Relaxed structures: Ti2Rh

Films of Ti2Rh with (001) faces were cut to different thicknesses. Each has the bulk's composition, and bare surfaces. Indices refer to the conventional cell of the ordered crystal (Cmcm). On the cubic axes of the simpler crystal in which Ti and Rh aren't told apart, (001) is of the type {110}. The in-plane lattice was held at the bulk's, and all atoms relaxed.

The (001) surface of Ti2Rh (Cmcm), 4.3 Å film, relaxed in r2SCAN:
6
Lattice="6.8614 0.0032 0 -0.7072 3.0306 0 0 0 15.1741" pbc="T T F"
Ti 1.042 0.243 6.456
Ti 3.079 2.316 6.477
Rh 5.389 1.257 6.778
Rh 0.766 1.776 8.396
Ti 3.075 0.718 8.697
Ti 5.112 2.791 8.718

The (001) surface of Ti2Rh (Cmcm), 4.3 Å film, relaxed in PBEsol:
6
Lattice="6.8074 0.0002 0 -0.7029 3.0124 0 0 0 15.1741" pbc="T T F"
Ti 1.035 0.241 6.458
Ti 3.04 2.297 6.491
Rh 5.344 1.247 6.785
Rh 0.76 1.766 8.389
Ti 3.065 0.715 8.683
Ti 5.07 2.771 8.716

The (001) surface of Ti2Rh (Cmcm), 6.5 Å film, relaxed in r2SCAN:
9
Lattice="6.8614 0.0032 0 -0.7072 3.0306 0 0 0 17.3483" pbc="T T F"
Ti 3.058 2.311 6.397
Ti 1.019 0.238 6.501
Rh 5.452 1.272 6.685
Ti 3.121 0.728 8.674
Rh 0.755 1.774 8.674
Ti 5.034 2.773 8.674
Rh 5.452 1.272 10.663
Ti 1.019 0.238 10.847
Ti 3.058 2.311 10.951

The (001) surface of Ti2Rh (Cmcm), 6.5 Å film, relaxed in PBEsol:
9
Lattice="6.8074 0.0002 0 -0.7029 3.0124 0 0 0 17.3483" pbc="T T F"
Ti 3.009 2.29 6.432
Ti 1.016 0.237 6.513
Rh 5.406 1.262 6.695
Ti 3.114 0.727 8.674
Rh 0.758 1.765 8.674
Ti 5.007 2.757 8.674
Rh 5.406 1.262 10.653
Ti 1.016 0.237 10.836
Ti 3.009 2.29 10.916

The (001) surface of Ti2Rh (Cmcm), 8.7 Å film, relaxed in r2SCAN:
12
Lattice="6.8614 0.0032 0 -0.7072 3.0306 0 0 0 19.5224" pbc="T T F"
Ti 3.06 2.312 6.378
Ti 1.025 0.239 6.48
Rh 5.444 1.27 6.695
Ti 3.12 0.728 8.616
Rh 0.709 1.763 8.664
Ti 5.051 2.776 8.661
Ti 1.103 0.257 10.861
Rh 5.445 1.271 10.858
Ti 3.035 2.306 10.907
Rh 0.71 1.764 12.828
Ti 5.129 2.795 13.042
Ti 3.094 0.722 13.144

The (001) surface of Ti2Rh (Cmcm), 8.7 Å film, relaxed in PBEsol:
12
Lattice="6.8074 0.0002 0 -0.7029 3.0124 0 0 0 19.5224" pbc="T T F"
Ti 3.013 2.291 6.422
Ti 1.015 0.237 6.501
Rh 5.393 1.258 6.713
Ti 3.107 0.725 8.633
Rh 0.709 1.754 8.665
Ti 5.016 2.759 8.673
Ti 1.089 0.254 10.85
Rh 5.395 1.259 10.857
Ti 2.998 2.288 10.889
Rh 0.711 1.754 12.81
Ti 5.09 2.776 13.022
Ti 3.092 0.721 13.1

The (001) surface of Ti2Rh (Cmcm), 10.9 Å film, relaxed in r2SCAN:
15
Lattice="6.8614 0.0032 0 -0.7072 3.0306 0 0 0 21.6966" pbc="T T F"
Ti 3.059 2.312 6.349
Ti 1.026 0.239 6.468
Rh 5.451 1.272 6.688
Ti 3.129 0.73 8.594
Rh 0.72 1.766 8.663
Ti 5.056 2.778 8.656
Ti 1.086 0.253 10.848
Rh 5.468 1.276 10.848
Ti 2.997 2.297 10.848
Rh 0.72 1.766 13.034
Ti 5.056 2.778 13.041
Ti 3.129 0.73 13.103
Rh 5.451 1.272 15.009
Ti 1.026 0.239 15.229
Ti 3.059 2.312 15.348

The (001) surface of Ti2Rh (Cmcm), 10.9 Å film, relaxed in PBEsol:
15
Lattice="6.8074 0.0002 0 -0.7029 3.0124 0 0 0 21.6966" pbc="T T F"
Ti 3.014 2.292 6.405
Ti 1.019 0.238 6.498
Rh 5.401 1.26 6.711
Ti 3.118 0.728 8.623
Rh 0.723 1.757 8.668
Ti 5.023 2.76 8.673
Ti 1.073 0.25 10.848
Rh 5.423 1.265 10.848
Ti 2.963 2.28 10.848
Rh 0.723 1.757 13.028
Ti 5.023 2.76 13.023
Ti 3.118 0.728 13.073
Rh 5.401 1.26 14.985
Ti 1.019 0.238 15.199
Ti 3.014 2.292 15.291
